Crystal record: Fe2CoNi (P4mm)

The starting structure is that of CoFe (Pm-3m), with 1/2 of the Co replaced by Ni in one ordered arrangement.

We optimised the atoms and lattice with plane-wave PBEsol in VASP, keeping the symmetry. For comparison we relaxed it with the machine-learned potential PET-OMat-S.

Computing times, on virtual CPUs of a shared server
Method | k-points | One run
PBEsol (VASP) | 11×11×2 | 3.2 min on 8 CPUs
PET-OMat-S | n/a | under 1 s on 1 CPU
One run is the wall time to compute the 12-atom cell from scratch, at fixed geometry with those k-points, plus any analysis of its bands, orbitals and charges, which differs between methods.

A machine-learned potential finds that this structure, once disturbed, distorts and gains at least 11 meV per atom. The density of states is a broadened average over interpolated bands, and can be 20% or more from the value at the Fermi level itself. The spins were started parallel, and another order may lie lower. The k-mesh alone can make changes of about 3% in the density of states, so its trend here is hardly resolved.

The crystal is tetragonal (P4mm). Its primitive cell in JSON:
{"lattice_angstrom": [[2.0389, 0.0, 2.0389], [2.0389, 0.0, -2.0389], [0.0, 15.8211, 0.0]], "species": ["Fe", "Fe", "Fe", "Fe", "Fe", "Fe", "Co", "Co", "Co", "Ni", "Ni", "Ni"], "fractional": [[0.0, 0.0, 0.9993], [0.0, 0.0, 0.1676], [0.0, 0.0, 0.3347], [0.0, 0.0, 0.5012], [0.0, 0.0, 0.6662], [0.0, 0.0, 0.8309], [0.5, 0.5, 0.0848], [0.5, 0.5, 0.4179], [0.5, 0.5, 0.914], [0.5, 0.5, 0.2511], [0.5, 0.5, 0.5848], [0.5, 0.5, 0.7475]]}

Property | Method and value
Formation energy (eV/atom) | PBEsol gives 0.040, PET-OMat-S gives 0.006
Spin moment per atom (μB) | PBEsol gives 1.92
Volume per atom (Å³) | PBEsol gives 10.96, PET-OMat-S gives 11.45
Density of states within 0.4 eV of E_F (states/eV per atom) | PBEsol gives 1.08

It has no band gap in PBEsol, and the states at the Fermi level are mainly Fe d and Ni d.

At 0 K, PET-OMat-S finds it unstable against strain. In PBEsol it is unstable against its elements.